Relaxed structures: Sr2ScTaO6

In Sr2ScTaO6, every Ta atom was replaced by Nb or Bi. Each began in the structure of Sr2ScTaO6, and the atoms and the lattice relaxed within its symmetry.

Sr2ScBiO6 (C2/c), held on the lattice of Sr2ScTaO6, relaxed in PBEsol:
{"group": "C2/c", "cell": {"a": 7.978, "b": 8.095, "c": 8.003, "beta": 90.02}, "sites": [["Bi", "4c", 0.25, 0.25, 0], ["O", "8f", 0.0011, 0.2128, 0.4492], ["O", "8f", 0.1966, 0.2483, 0.7485], ["O", "8f", 0.2089, 0.4986, 0.501], ["Sc", "4d", 0.25, 0.25, 0.5], ["Sr", "4e", 0, 0.0132, 0.75], ["Sr", "4e", 0, 0.4905, 0.25]]}
